Crystal record: AgCoSn (I4/mmm)

AgCoSn was built from AgAuSn (I4/mmm; itself made from CuAuSn by substitution) by replacing Au by Co.

PBEsol: plane-wave DFT, gave the structure
PET-OMat-S: machine-learned potential, relaxed for itself
r2SCAN: meta-GGA DFT, relaxed for itself

Computing times, on virtual CPUs of a shared Intel Xeon (Granite Rapids) server
Method | k-points | One run
PBEsol | 9×9×9 | 3.8 min on 1 CPU
r2SCAN | 9×9×9 | 2.3 min on 2 CPUs
PET-OMat-S | n/a | under 1 s on 1 CPU
One run is the wall time to compute the 6-atom cell from scratch, at fixed geometry with those k-points, plus any analysis of its bands, orbitals and charges, which differs between methods.

A machine-learned potential finds that this structure, once disturbed, distorts and gains at least 62 meV per atom. The density of states is a broadened average over interpolated bands, and can be 20% or more from the value at the Fermi level itself. The spins were started parallel, and another order may lie lower.

Formation energy (eV/atom): PBEsol gives 0.186, PET-OMat-S gives 0.204
Spin moment per atom (μB): PBEsol gives 0.17, r2SCAN gives 0.42
Volume per atom (Å³): PBEsol gives 16.30, PET-OMat-S gives 17.21
Bulk modulus (GPa): PET-OMat-S gives 101
Density of states at E_F (states/eV per atom): PBEsol gives 1.00, r2SCAN gives 0.41

It has no band gap in PBEsol, and the states at the Fermi level are mainly Co d.

At 0 K, PET-OMat-S finds it unstable, with imaginary vibration in a supercell of 24 atoms (down to 48i cm⁻¹). In PBEsol it is unstable against its elements.

Tetragonal, I4/mmm (No. 139), with a = 3.733 Å, c = 14.035 Å
Ag 4c (0, 1/2, 0)
Sn 4e (0, 0, 0.3231)
Co 4e (0, 0, 0.1392)